Relaxed structures from a DFT study of interstitial H in InSe (R3m)

They can include metastable forms and reference structures, such as a clean host or a free molecule. Learned potentials proposed many of the starting structures, and made any amorphous part.

A periodic cell (HIn64Se64, atomic moments summing to 0.6 μB), relaxed in r2SCAN+rVV10:
129
Lattice="-16.0767 0 0 -8.0384 -13.9229 0 -8.0384 -4.641 16.8348" pbc="T T T"
In -24.111 -13.918 2.769
In -20.1 -13.919 2.767
In -16.075 -13.922 2.761
In -12.058 -13.921 2.761
In -22.106 -10.447 2.767
In -18.09 -10.442 2.759
In -14.066 -10.445 2.764
In -10.045 -10.443 2.758
In -20.094 -6.96 2.762
In -16.079 -6.959 2.764
In -12.054 -6.959 2.765
In -8.039 -6.96 2.761
In -18.086 -3.481 2.762
In -14.068 -3.476 2.758
In -10.046 -3.48 2.76
In -6.029 -3.479 2.762
Se -20.094 -11.601 4.04
Se -16.081 -11.602 4.029
Se -12.053 -11.602 4.031
Se -8.043 -11.599 4.042
Se -18.088 -8.124 4.031
Se -14.067 -8.122 4.032
Se -10.045 -8.125 4.031
Se -6.028 -8.121 4.028
Se -16.075 -4.638 4.031
Se -12.059 -4.636 4.029
Se -8.038 -4.641 4.033
Se -4.019 -4.64 4.033
Se -14.067 -1.163 4.04
Se -10.048 -1.16 4.029
Se -6.029 -1.16 4.033
Se -2.01 -1.16 4.029
Se -24.124 -13.916 7.132
Se -20.106 -13.921 7.132
Se -16.088 -13.927 7.122
Se -12.059 -13.927 7.124
Se -14.085 -10.487 7.068
Se -22.12 -10.442 7.134
Se -20.105 -6.961 7.124
Se -8.036 -6.961 7.124
Se -16.111 -6.948 7.082
Se -12.026 -6.93 7.062
Se -18.094 -3.476 7.123
Se -10.051 -3.472 7.121
Se -6.033 -3.48 7.131
Se -18.07 -10.425 7.165
Se -10.12 -10.402 7.201
Se -14.075 -3.516 7.168
In -22.114 -12.761 8.403
In -18.091 -12.755 8.395
In -14.074 -12.774 8.386
In -10.061 -12.749 8.398
In -20.101 -9.282 8.396
In -8.058 -9.28 8.4
In -15.98 -9.228 8.397
In -12.234 -9.182 8.415
In -14.066 -5.929 8.395
In -18.098 -5.796 8.389
In -10.044 -5.793 8.383
In -6.032 -5.802 8.397
In -16.079 -2.321 8.393
In -12.068 -2.325 8.394
In -8.046 -2.318 8.395
In -4.021 -2.318 8.398
H -13.98 -8.155 9.399
In -28.134 -16.244 11.183
In -24.121 -16.237 11.178
In -20.092 -16.238 11.179
In -16.078 -16.243 11.181
In -26.12 -12.775 11.181
In -22.108 -12.763 11.191
In -18.091 -12.769 11.179
In -14.069 -12.782 11.171
In -24.103 -9.281 11.184
In -20.103 -9.282 11.181
In -16.072 -9.278 11.184
In -12.056 -9.284 11.211
In -22.106 -5.801 11.183
In -18.102 -5.794 11.174
In -14.066 -5.811 11.184
In -10.032 -5.792 11.167
Se -14.072 -10.456 12.438
Se -18.091 -10.446 12.447
Se -16.085 -6.957 12.436
Se -12.047 -6.953 12.438
Se -14.069 -3.476 12.443
Se -24.116 -13.927 12.465
Se -20.096 -13.924 12.461
Se -16.079 -13.925 12.454
Se -12.059 -13.925 12.455
Se -10.032 -10.454 12.455
Se -22.103 -10.443 12.465
Se -20.099 -6.962 12.456
Se -8.039 -6.96 12.455
Se -18.087 -3.481 12.455
Se -10.048 -3.482 12.453
Se -6.03 -3.48 12.452
Se -28.137 -16.245 15.54
Se -24.114 -16.245 15.539
Se -20.098 -16.245 15.538
Se -16.076 -16.246 15.54
Se -26.125 -12.761 15.54
Se -22.106 -12.764 15.548
Se -18.087 -12.762 15.539
Se -14.068 -12.764 15.544
Se -24.118 -9.284 15.539
Se -20.096 -9.284 15.54
Se -16.077 -9.282 15.537
Se -12.059 -9.282 15.54
Se -22.107 -5.799 15.541
Se -18.088 -5.801 15.543
Se -14.068 -5.802 15.537
Se -10.048 -5.802 15.544
In -26.126 -15.084 16.807
In -22.106 -15.086 16.812
In -18.086 -15.085 16.807
In -14.068 -15.086 16.814
In -24.117 -11.602 16.813
In -20.094 -11.602 16.813
In -16.078 -11.602 16.809
In -12.057 -11.602 16.811
In -22.107 -8.121 16.807
In -18.086 -8.123 16.809
In -14.069 -8.121 16.81
In -10.048 -8.123 16.81
In -20.099 -4.64 16.814
In -16.076 -4.641 16.81
In -12.059 -4.641 16.81
In -8.038 -4.64 16.815

A periodic cell (HIn24Se24, charge +1), relaxed in r2SCAN+rVV10:
49
Lattice="-8.0384 2.3205 -8.4174 -2.0096 -8.1217 -8.4174 -10.048 1.1602 8.4174" pbc="T T T"
In -10.046 -5.797 -14.163
Se -10.043 -3.512 -12.821
H -10.036 -5.845 -10.767
Se -5.999 -5.804 -9.765
Se -12.054 -2.312 -9.774
Se -8.027 -2.293 -9.764
Se -10.04 -5.812 -9.282
In -16.115 -4.643 -8.471
In -10.048 -1.168 -8.459
In -12.304 -4.515 -8.388
In -7.789 -4.497 -8.388
In -4.011 -4.65 -5.673
In -16.083 -4.634 -5.676
In -14.053 -1.155 -5.679
In -10.04 -1.168 -5.67
In -6.034 -1.145 -5.676
In -12.104 -4.616 -5.612
In -7.991 -4.614 -5.616
Se -10.042 -5.8 -4.46
Se -14.093 -5.809 -4.374
Se -6.003 -5.808 -4.373
Se -16.062 -2.314 -4.413
Se -12.049 -2.296 -4.376
Se -8.028 -2.297 -4.375
Se -4.021 -2.321 -4.418
Se -14.037 1.146 -4.373
Se -10.024 1.171 -4.426
Se -6.048 1.181 -4.41
Se -12.056 -4.644 -1.36
Se -6.019 -1.163 -1.351
Se -16.083 2.327 -1.363
Se -8.04 -4.64 -1.318
Se -14.066 -1.159 -1.309
Se -10.071 -1.184 -1.34
Se -2.041 -1.179 -1.331
Se -12.09 2.309 -1.348
In -6.021 -3.479 -0.06
In -16.065 0.037 -0.052
In -14.031 -3.486 -0.05
In -10.071 -3.514 -0.046
In -8.049 -0.285 0.043
In -12.058 -0.001 -0.037
In -4.024 0.005 -0.041
In -10.051 -3.49 2.748
In -12.056 0.004 2.749
In -4.021 0.01 2.749
In -8.039 -0.055 2.815
Se -10.07 -1.181 4.044
In -10.066 1.154 8.312

A periodic cell (HIn24Se24, charge +1), relaxed in r2SCAN+rVV10:
49
Lattice="-8.0384 2.3205 -8.4174 -2.0096 -8.1217 -8.4174 -10.048 1.1602 8.4174" pbc="T T T"
In -10.004 -5.789 -14.044
Se -10.034 -3.504 -12.73
Se -10 -5.848 -9.73
Se -6.002 -5.837 -9.673
Se -7.982 -2.362 -9.73
Se -12.034 -2.352 -9.635
In -12.037 -4.733 -8.5
In -9.969 -1.165 -8.497
In -16.046 -4.67 -8.422
In -8.02 -4.667 -8.428
In -4.002 -4.675 -8.39
In -12.035 -4.969 -5.728
In -14.275 -1.067 -5.681
In -9.751 -1.048 -5.726
In -16.04 -4.672 -5.635
In -8.014 -4.666 -5.639
In -4.005 -4.678 -5.606
In -18.085 -1.196 -5.592
In -5.958 -1.197 -5.624
In -12.029 2.281 -5.631
Se -11.995 -2.366 -4.831
Se -6.019 -5.845 -4.352
Se -5.991 1.133 -4.367
Se -14.052 -5.846 -4.32
Se -10.004 -5.84 -4.326
Se -16.068 -2.37 -4.305
Se -7.972 -2.356 -4.327
Se -3.99 -2.37 -4.31
Se -14.034 1.143 -4.31
Se -9.999 1.15 -4.335
H -11.94 -2.417 -3.334
Se -8.038 -4.676 -1.286
Se -12.033 -4.644 -1.267
Se -14.029 -1.207 -1.266
Se -6.004 -1.18 -1.298
Se -1.98 -1.16 -1.302
Se -16.054 2.291 -1.259
Se -12.061 2.257 -1.302
Se -10.039 -1.202 -1.239
In -10.024 -3.524 0.037
In -6.043 -3.491 -0.044
In -16.044 -0.036 -0.002
In -12.047 -0.035 0.033
In -8.004 -0.027 -0.007
In -3.997 -0.042 -0.001
In -18.063 3.464 -0.005
In -12.047 -0.06 2.823
In -8.002 -0.034 2.796
Se -10.005 -1.187 4.08

A periodic cell (HIn24Se24, charge +1), relaxed in r2SCAN+rVV10:
49
Lattice="-8.0384 2.3205 -8.4174 -2.0096 -8.1217 -8.4174 -10.048 1.1602 8.4174" pbc="T T T"
In -10.051 -5.8 -14.141
Se -10.039 -3.521 -12.801
Se -5.98 -5.812 -9.808
Se -12.044 -2.304 -9.814
Se -8.017 -2.274 -9.79
Se -10.032 -5.797 -8.929
In -16.119 -4.653 -8.491
In -10.046 -1.191 -8.462
In -12.407 -4.461 -8.389
In -7.672 -4.438 -8.388
H -10.038 -5.789 -7.423
In -3.987 -4.669 -5.685
In -16.093 -4.647 -5.69
In -10.041 -1.181 -5.67
In -14.03 -1.145 -5.693
In -6.035 -1.108 -5.685
In -12.215 -4.562 -5.614
In -7.872 -4.548 -5.62
Se -10.039 -5.799 -4.73
Se -16.053 -2.31 -4.45
Se -4.023 -2.321 -4.46
Se -14.122 -5.828 -4.351
Se -8.015 -2.265 -4.353
Se -10.037 1.161 -4.435
Se -6.048 1.198 -4.395
Se -5.97 -5.818 -4.349
Se -12.05 -2.282 -4.345
Se -14.023 1.138 -4.349
Se -12.045 -4.664 -1.384
Se -10.085 -1.2 -1.376
Se -5.999 -1.161 -1.399
Se -16.094 2.348 -1.39
Se -12.104 2.303 -1.391
Se -8.034 -4.634 -1.313
Se -14.072 -1.162 -1.301
Se -2.042 -1.185 -1.306
In -14.016 -3.507 -0.069
In -10.082 -3.52 -0.055
In -5.994 -3.464 -0.084
In -12.051 0.005 -0.062
In -4.037 0.017 -0.051
In -16.069 0.066 -0.066
In -8.046 -0.387 0.019
In -10.072 -3.502 2.741
In -12.051 0.011 2.724
In -4.028 0.012 2.743
In -8.04 -0.178 2.79
Se -10.096 -1.194 4.047
In -10.063 1.154 8.329

A periodic cell (HIn64Se64, charge -1), relaxed in r2SCAN+rVV10:
129
Lattice="-16.0767 0 0 -8.0384 -13.9229 0 -8.0384 -4.641 16.8348" pbc="T T T"
In -24.112 -13.921 2.759
In -20.096 -13.918 2.757
In -16.07 -13.918 2.761
In -12.057 -13.922 2.758
In -22.104 -10.44 2.756
In -18.084 -10.436 2.76
In -14.069 -10.44 2.76
In -10.045 -10.44 2.758
In -20.095 -6.958 2.758
In -16.079 -6.961 2.759
In -12.055 -6.962 2.761
In -8.037 -6.959 2.759
In -18.087 -3.482 2.756
In -14.067 -3.48 2.758
In -10.045 -3.481 2.761
In -6.026 -3.479 2.759
Se -20.096 -11.6 4.029
Se -16.077 -11.598 4.031
Se -12.057 -11.602 4.028
Se -8.036 -11.602 4.03
Se -18.088 -8.119 4.032
Se -14.07 -8.12 4.027
Se -10.044 -8.123 4.033
Se -6.028 -8.122 4.028
Se -16.077 -4.641 4.028
Se -12.058 -4.641 4.027
Se -8.035 -4.641 4.032
Se -4.018 -4.64 4.032
Se -14.066 -1.16 4.029
Se -10.047 -1.157 4.024
Se -6.025 -1.161 4.034
Se -2.008 -1.161 4.028
Se -16.071 -13.868 7.035
Se -12.102 -6.991 7.043
Se -24.114 -13.925 7.11
Se -20.098 -13.919 7.112
Se -12.057 -13.931 7.117
Se -22.102 -10.436 7.123
Se -18.095 -10.44 7.119
Se -14.07 -10.445 7.099
Se -10.044 -10.442 7.114
Se -20.093 -6.962 7.111
Se -16.088 -6.962 7.11
Se -8.034 -6.953 7.131
Se -18.089 -3.488 7.127
Se -14.072 -3.482 7.111
Se -10.05 -3.48 7.096
Se -6.036 -3.491 7.145
In -16.093 -16.175 8.366
In -22.103 -12.759 8.381
In -18.068 -12.769 8.378
In -14.078 -12.762 8.377
In -10.048 -12.763 8.38
In -20.094 -9.264 8.397
In -16.074 -9.283 8.374
In -12.066 -9.274 8.374
In -8.038 -9.266 8.389
In -22.112 -5.802 8.445
In -18.097 -5.814 8.397
In -14.062 -5.815 8.374
In -10.106 -5.819 8.362
In -16.076 -2.322 8.383
In -12.043 -2.327 8.375
In -4.029 -2.328 8.396
H -8.098 -4.601 10.391
In -16.071 -16.514 11.107
In -9.816 -5.669 11.104
In -28.122 -16.253 11.184
In -24.107 -16.251 11.166
In -20.085 -16.248 11.164
In -26.117 -12.766 11.165
In -22.088 -12.762 11.165
In -18.016 -12.822 11.17
In -14.1 -12.808 11.17
In -24.1 -9.28 11.177
In -20.069 -9.272 11.188
In -16.049 -9.295 11.161
In -12.038 -9.231 11.166
In -22.148 -5.772 11.214
In -18.075 -5.825 11.188
In -13.986 -5.83 11.166
Se -16.053 -14.026 12.415
Se -24.102 -13.926 12.432
Se -20.08 -13.917 12.422
Se -12.047 -13.919 12.429
Se -22.085 -10.452 12.438
Se -18.055 -10.476 12.416
Se -14.037 -10.461 12.409
Se -10.047 -10.451 12.423
Se -16.031 -6.971 12.421
Se -11.965 -6.932 12.409
Se -18.063 -3.493 12.442
Se -14.068 -3.496 12.417
Se -18.155 -17.365 12.526
Se -24.087 -7.023 12.511
Se -20.065 -6.974 12.475
Se -22.031 -3.472 12.515
Se -28.13 -16.242 15.539
Se -24.116 -16.243 15.54
Se -20.102 -16.242 15.542
Se -16.076 -16.248 15.533
Se -26.126 -12.764 15.534
Se -22.108 -12.765 15.542
Se -18.086 -12.767 15.53
Se -14.068 -12.763 15.53
Se -24.116 -9.289 15.539
Se -20.094 -9.289 15.537
Se -16.076 -9.285 15.534
Se -12.06 -9.284 15.527
Se -22.103 -5.806 15.538
Se -18.081 -5.803 15.539
Se -14.066 -5.804 15.529
Se -10.047 -5.803 15.537
In -26.125 -15.08 16.81
In -22.106 -15.085 16.812
In -18.084 -15.085 16.803
In -14.069 -15.083 16.802
In -24.119 -11.604 16.809
In -20.091 -11.607 16.808
In -16.077 -11.605 16.803
In -12.059 -11.6 16.803
In -22.104 -8.126 16.805
In -18.084 -8.125 16.806
In -14.065 -8.122 16.802
In -10.052 -8.124 16.802
In -20.094 -4.64 16.804
In -16.069 -4.642 16.808
In -12.058 -4.643 16.803
In -8.037 -4.642 16.806

A periodic cell (HIn64Se64, charge -1), relaxed in r2SCAN+rVV10:
129
Lattice="-16.0767 0 0 -8.0384 -13.9229 0 -8.0384 -4.641 16.8348" pbc="T T T"
In -24.113 -13.918 2.766
In -20.096 -13.919 2.761
In -16.074 -13.92 2.762
In -12.058 -13.92 2.761
In -22.104 -10.438 2.762
In -18.084 -10.439 2.76
In -14.067 -10.442 2.76
In -10.045 -10.437 2.762
In -20.092 -6.959 2.763
In -16.077 -6.96 2.76
In -12.055 -6.96 2.764
In -8.037 -6.96 2.762
In -18.085 -3.481 2.763
In -14.066 -3.479 2.764
In -10.046 -3.481 2.761
In -6.027 -3.479 2.761
Se -20.094 -11.6 4.033
Se -16.076 -11.602 4.034
Se -12.056 -11.6 4.032
Se -8.037 -11.596 4.031
Se -18.084 -8.123 4.035
Se -14.068 -8.122 4.032
Se -10.044 -8.12 4.033
Se -6.027 -8.119 4.032
Se -16.076 -4.642 4.034
Se -12.056 -4.64 4.032
Se -8.037 -4.64 4.033
Se -4.019 -4.64 4.034
Se -14.065 -1.159 4.034
Se -10.047 -1.16 4.03
Se -6.028 -1.16 4.034
Se -2.01 -1.159 4.032
Se -24.113 -13.836 7.021
Se -20.099 -13.918 7.125
Se -16.079 -13.921 7.114
Se -12.056 -13.918 7.123
Se -22.098 -10.425 7.119
Se -18.091 -10.438 7.128
Se -14.071 -10.437 7.123
Se -10.057 -10.431 7.121
Se -20.098 -6.958 7.11
Se -12.035 -6.969 7.073
Se -8.035 -6.953 7.122
Se -18.085 -3.48 7.123
Se -14.066 -3.473 7.114
Se -10.047 -3.48 7.125
Se -6.029 -3.484 7.127
Se -16.079 -6.951 7.152
In -24.113 -16.135 8.342
In -26.109 -12.756 8.39
In -18.088 -12.76 8.389
In -14.068 -12.759 8.387
In -22.12 -12.75 8.389
In -20.096 -9.26 8.399
In -16.078 -9.273 8.4
In -12.06 -9.258 8.391
In -8.039 -9.276 8.385
In -22.094 -5.808 8.398
In -18.086 -5.783 8.437
In -14.035 -5.797 8.396
In -10.058 -5.809 8.39
In -20.084 -2.321 8.39
In -12.069 -2.322 8.392
In -8.038 -2.318 8.388
H -16.03 -4.582 10.379
In -24.113 -16.593 11.063
In -28.13 -16.249 11.179
In -20.092 -16.245 11.182
In -16.077 -16.249 11.174
In -26.069 -12.824 11.183
In -22.164 -12.824 11.184
In -18.09 -12.762 11.175
In -14.06 -12.761 11.173
In -24.12 -9.289 11.174
In -20.108 -9.272 11.19
In -16.079 -9.28 11.188
In -12.063 -9.248 11.183
In -22.087 -5.818 11.189
In -18.027 -5.762 11.206
In -10.094 -5.821 11.183
In -14.196 -5.723 11.156
Se -24.115 -14.05 12.403
Se -20.093 -13.915 12.437
Se -16.074 -13.924 12.439
Se -12.06 -13.922 12.436
Se -22.118 -10.474 12.428
Se -10.055 -10.467 12.416
Se -18.093 -10.449 12.446
Se -14.064 -10.448 12.444
Se -8.051 -6.963 12.432
Se -10.036 -3.489 12.44
Se -6.038 -3.485 12.442
Se -20.102 -6.976 12.475
Se -16.085 -7.006 12.505
Se -12.093 -6.952 12.456
Se -18.151 -3.47 12.52
Se -13.993 -3.459 12.523
Se -28.14 -16.243 15.54
Se -24.117 -16.248 15.536
Se -20.092 -16.242 15.541
Se -16.078 -16.244 15.541
Se -26.126 -12.765 15.529
Se -22.108 -12.766 15.532
Se -18.087 -12.765 15.538
Se -14.069 -12.764 15.539
Se -24.117 -9.284 15.536
Se -20.1 -9.288 15.538
Se -16.078 -9.287 15.539
Se -12.059 -9.286 15.535
Se -22.11 -5.804 15.537
Se -18.089 -5.805 15.541
Se -14.069 -5.804 15.538
Se -10.049 -5.803 15.538
In -26.124 -15.083 16.804
In -22.107 -15.085 16.804
In -18.086 -15.082 16.811
In -14.067 -15.082 16.811
In -24.117 -11.605 16.803
In -20.1 -11.607 16.809
In -16.078 -11.604 16.809
In -12.054 -11.605 16.807
In -22.107 -8.123 16.808
In -18.088 -8.126 16.807
In -14.067 -8.123 16.806
In -10.05 -8.124 16.807
In -20.1 -4.641 16.806
In -16.077 -4.641 16.808
In -12.059 -4.641 16.806
In -8.04 -4.642 16.811

A periodic cell (HIn24Se24, charge +1), relaxed in HSE06:
49
Lattice="-8.0384 2.3205 -8.4174 -2.0096 -8.1217 -8.4174 -10.048 1.1602 8.4174" pbc="T T T"
H -9.991 -5.793 -15.406
In -10.015 -5.787 -13.495
Se -10.005 -3.341 -12.748
Se -10.019 -5.784 -9.699
Se -6.005 -5.784 -9.704
Se -12.041 -2.312 -9.696
Se -8.01 -2.309 -9.702
In -16.012 -4.597 -8.424
In -12.037 -4.631 -8.438
In -8.011 -4.626 -8.434
In -10.027 -1.199 -8.428
In -12.021 -4.631 -5.657
In -10.02 -1.198 -5.652
In -16.008 -4.593 -5.646
In -8.013 -4.627 -5.645
In -4.028 -4.616 -5.649
In -6.007 -1.177 -5.649
In -14.031 -1.142 -5.646
Se -14.024 -5.79 -4.393
Se -10.015 -5.785 -4.388
Se -6.002 -5.783 -4.37
Se -16.033 -2.296 -4.365
Se -12.031 -2.318 -4.386
Se -8.004 -2.31 -4.373
Se -3.986 -2.306 -4.393
Se -14.045 1.179 -4.393
Se -10.126 1.11 -4.339
Se -5.884 1.118 -4.32
Se -8.006 -4.622 -1.288
Se -12.024 -4.54 -1.29
Se -6.009 -1.151 -1.275
Se -2.063 -1.195 -1.292
Se -14.044 -1.147 -1.272
Se -10.024 -1.144 -1.282
Se -15.968 2.296 -1.302
Se -12.033 2.333 -1.278
In -14.077 -3.454 -0.008
In -6.001 -3.468 -0.011
In -9.976 -3.442 -0.007
In -16.057 -0.018 -0.008
In -12.031 0.013 -0.019
In -8.018 0.013 -0.023
In -4.035 0.037 -0.011
In -9.967 -3.438 2.77
In -12.027 0.015 2.76
In -8.011 0.028 2.759
In -4.03 0.044 2.765
Se -10.01 -1.129 4.029
In -10.021 1.171 7.994

A periodic cell (HIn24Se24, net moment 1 μB), relaxed in HSE06:
49
Lattice="-8.0384 2.3205 -8.4174 -2.0096 -8.1217 -8.4174 -10.048 1.1602 8.4174" pbc="T T T"
In -10.004 -5.795 -14.078
Se -9.991 -3.482 -12.811
Se -6.014 -5.831 -9.754
Se -9.96 -5.747 -9.662
Se -12.038 -2.289 -9.679
Se -8.046 -2.274 -9.737
In -16.048 -4.637 -8.426
In -11.987 -4.616 -8.441
In -7.867 -4.54 -8.417
In -4.172 -4.509 -8.417
In -5.982 -1.305 -8.436
In -10.024 -1.127 -8.432
H -5.935 -3.457 -7.511
In -12.011 -4.616 -5.656
In -10.014 -1.131 -5.651
In -16.025 -4.614 -5.641
In -8 -4.626 -5.628
In -3.964 -4.625 -5.628
In -5.979 -1.162 -5.646
In -14.027 -1.136 -5.643
Se -14.01 -5.779 -4.395
Se -10.016 -5.787 -4.378
Se -5.981 -5.797 -4.409
Se -16.027 -2.296 -4.381
Se -12.012 -2.299 -4.394
Se -8.001 -2.298 -4.403
Se -3.954 -2.296 -4.406
Se -14.027 1.188 -4.4
Se -10.002 1.18 -4.386
Se -5.978 1.169 -4.402
Se -8.026 -4.633 -1.261
Se -5.999 -1.156 -1.27
Se -13.972 -1.101 -1.344
Se -9.991 -1.135 -1.267
Se -1.975 -1.139 -1.275
Se -12.004 2.364 -1.264
Se -12.09 -4.59 -1.209
Se -16.043 2.3 -1.215
In -12.022 -6.93 -0.026
In -10.044 -3.463 -0.02
In -6.02 -3.47 -0.009
In -12 0.037 -0.029
In -3.987 0.007 -0.027
In -7.989 0.052 -0.029
In -9.999 -3.466 2.765
In -11.996 0.032 2.754
In -7.998 0.027 2.755
In -3.973 0.002 2.756
Se -9.996 -1.141 4.015

A periodic cell (HIn24Se24, charge -1), relaxed in HSE06:
49
Lattice="-8.0384 2.3205 -8.4174 -2.0096 -8.1217 -8.4174 -10.048 1.1602 8.4174" pbc="T T T"
In -9.982 -5.784 -14.076
Se -9.954 -3.504 -12.759
Se -6.006 -5.85 -9.767
Se -9.955 -5.736 -9.665
Se -12.036 -2.286 -9.669
Se -8.053 -2.252 -9.741
In -16.071 -4.653 -8.427
In -11.978 -4.62 -8.436
In -7.82 -4.513 -8.398
In -4.187 -4.505 -8.385
In -5.983 -1.323 -8.4
In -10.017 -1.13 -8.421
H -5.961 -3.49 -7.687
In -12.011 -4.619 -5.654
In -8.03 -4.645 -5.65
In -3.91 -4.651 -5.64
In -16.037 -4.625 -5.642
In -14.025 -1.123 -5.646
In -9.993 -1.14 -5.64
In -5.97 -1.117 -5.648
Se -14.016 -5.784 -4.4
Se -10.039 -5.786 -4.357
Se -5.976 -5.775 -4.409
Se -16.024 -2.294 -4.394
Se -12.016 -2.293 -4.397
Se -7.981 -2.308 -4.402
Se -3.963 -2.309 -4.394
Se -14.023 1.202 -4.408
Se -9.998 1.186 -4.399
Se -5.974 1.198 -4.352
Se -6.008 -1.158 -1.26
Se -13.968 -1.1 -1.346
Se -9.994 -1.139 -1.253
Se -1.967 -1.138 -1.254
Se -12.007 2.365 -1.253
Se -12.097 -4.603 -1.241
Se -8.033 -4.638 -1.248
Se -16.045 2.285 -1.231
In -11.995 -6.924 -0.03
In -10.076 -3.481 -0.026
In -6.025 -3.474 -0.006
In -12.014 0.032 -0.028
In -3.989 0.012 -0.027
In -7.995 0.071 -0.026
In -10.014 -3.471 2.763
In -12.024 0.016 2.756
In -8.008 0.042 2.759
In -3.967 0.036 2.754
Se -10.006 -1.142 4.012

A periodic cell (HIn24Se24, charge +1), relaxed in DD-RSH-CAM:
49
Lattice="-8.0384 2.3205 -8.4174 -2.0096 -8.1217 -8.4174 -10.048 1.1602 8.4174" pbc="T T T"
H -9.992 -5.793 -15.405
In -10.015 -5.787 -13.493
Se -10.005 -3.343 -12.742
Se -10.019 -5.783 -9.71
Se -6.005 -5.784 -9.715
Se -12.042 -2.312 -9.706
Se -8.01 -2.308 -9.712
In -16.012 -4.597 -8.433
In -12.037 -4.631 -8.448
In -8.011 -4.626 -8.444
In -10.027 -1.199 -8.436
In -16.008 -4.593 -5.637
In -12.021 -4.631 -5.647
In -8.013 -4.627 -5.635
In -4.027 -4.616 -5.64
In -10.019 -1.199 -5.643
In -6.007 -1.178 -5.641
In -14.031 -1.142 -5.637
Se -14.024 -5.79 -4.383
Se -10.015 -5.785 -4.377
Se -6.002 -5.783 -4.359
Se -16.033 -2.297 -4.355
Se -12.031 -2.318 -4.376
Se -8.004 -2.31 -4.363
Se -3.986 -2.306 -4.383
Se -14.045 1.179 -4.383
Se -10.125 1.111 -4.332
Se -5.884 1.118 -4.313
Se -8.006 -4.622 -1.298
Se -12.024 -4.542 -1.297
Se -6.009 -1.151 -1.285
Se -2.061 -1.194 -1.299
Se -14.044 -1.147 -1.282
Se -10.024 -1.144 -1.293
Se -15.969 2.298 -1.309
Se -12.033 2.333 -1.289
In -14.077 -3.454 -0.016
In -6.002 -3.467 -0.02
In -9.976 -3.442 -0.016
In -16.056 -0.017 -0.017
In -12.031 0.014 -0.028
In -8.018 0.013 -0.033
In -4.035 0.037 -0.02
In -9.967 -3.438 2.778
In -12.027 0.014 2.769
In -8.011 0.028 2.768
In -4.03 0.044 2.773
Se -10.01 -1.129 4.04
In -10.021 1.17 7.994

A periodic cell (HIn24Se24, net moment 1 μB), relaxed in DD-RSH-CAM:
49
Lattice="-8.0384 2.3205 -8.4174 -2.0096 -8.1217 -8.4174 -10.048 1.1602 8.4174" pbc="T T T"
In -10.004 -5.796 -14.069
Se -9.991 -3.482 -12.8
Se -6.015 -5.83 -9.763
Se -9.96 -5.747 -9.673
Se -12.038 -2.288 -9.689
Se -8.046 -2.274 -9.746
In -16.048 -4.637 -8.436
In -11.987 -4.616 -8.45
In -7.87 -4.54 -8.427
In -4.169 -4.512 -8.427
In -5.983 -1.302 -8.446
In -10.024 -1.127 -8.441
H -5.936 -3.457 -7.51
In -16.025 -4.614 -5.632
In -12.011 -4.616 -5.647
In -8 -4.626 -5.619
In -3.964 -4.626 -5.619
In -5.979 -1.161 -5.636
In -14.026 -1.136 -5.634
In -10.014 -1.13 -5.641
Se -14.01 -5.78 -4.385
Se -10.016 -5.788 -4.367
Se -5.981 -5.797 -4.4
Se -16.027 -2.296 -4.371
Se -12.011 -2.3 -4.384
Se -8 -2.299 -4.393
Se -3.954 -2.297 -4.397
Se -14.027 1.188 -4.39
Se -10.002 1.179 -4.375
Se -5.978 1.168 -4.391
Se -13.973 -1.102 -1.353
Se -8.027 -4.633 -1.271
Se -5.999 -1.156 -1.281
Se -9.991 -1.134 -1.277
Se -1.975 -1.139 -1.286
Se -12.003 2.365 -1.274
Se -12.089 -4.59 -1.22
Se -16.043 2.3 -1.225
In -12.023 -6.93 -0.035
In -10.045 -3.462 -0.029
In -6.021 -3.469 -0.018
In -12 0.037 -0.038
In -3.987 0.008 -0.036
In -7.988 0.051 -0.038
In -9.999 -3.466 2.774
In -11.995 0.032 2.763
In -7.998 0.028 2.764
In -3.973 0.001 2.765
Se -9.996 -1.141 4.025

A periodic cell (HIn24Se24, charge -1), relaxed in DD-RSH-CAM:
49
Lattice="-8.0384 2.3205 -8.4174 -2.0096 -8.1217 -8.4174 -10.048 1.1602 8.4174" pbc="T T T"
In -9.982 -5.784 -14.066
Se -9.954 -3.504 -12.748
Se -6.006 -5.85 -9.778
Se -8.053 -2.252 -9.752
Se -9.955 -5.736 -9.676
Se -12.037 -2.286 -9.68
In -16.071 -4.653 -8.436
In -11.978 -4.62 -8.446
In -7.82 -4.513 -8.408
In -4.187 -4.505 -8.394
In -5.983 -1.323 -8.409
In -10.017 -1.13 -8.431
H -5.961 -3.49 -7.687
In -3.91 -4.651 -5.63
In -16.037 -4.625 -5.632
In -12.011 -4.619 -5.645
In -8.03 -4.645 -5.641
In -14.025 -1.123 -5.637
In -9.993 -1.14 -5.63
In -5.97 -1.117 -5.638
Se -14.016 -5.784 -4.389
Se -5.975 -5.775 -4.398
Se -16.024 -2.294 -4.383
Se -12.015 -2.293 -4.386
Se -7.981 -2.308 -4.391
Se -3.963 -2.309 -4.383
Se -14.022 1.202 -4.397
Se -9.998 1.186 -4.388
Se -10.039 -5.786 -4.346
Se -5.973 1.198 -4.341
Se -13.968 -1.1 -1.357
Se -12.097 -4.603 -1.252
Se -8.033 -4.638 -1.259
Se -6.008 -1.158 -1.271
Se -9.994 -1.139 -1.264
Se -1.967 -1.138 -1.265
Se -12.007 2.366 -1.264
Se -16.045 2.285 -1.242
In -11.995 -6.924 -0.04
In -10.076 -3.481 -0.036
In -6.025 -3.474 -0.015
In -12.014 0.032 -0.037
In -3.99 0.012 -0.037
In -7.995 0.071 -0.036
In -10.014 -3.471 2.773
In -12.024 0.016 2.766
In -8.008 0.042 2.768
In -3.966 0.036 2.763
Se -10.006 -1.142 4.023
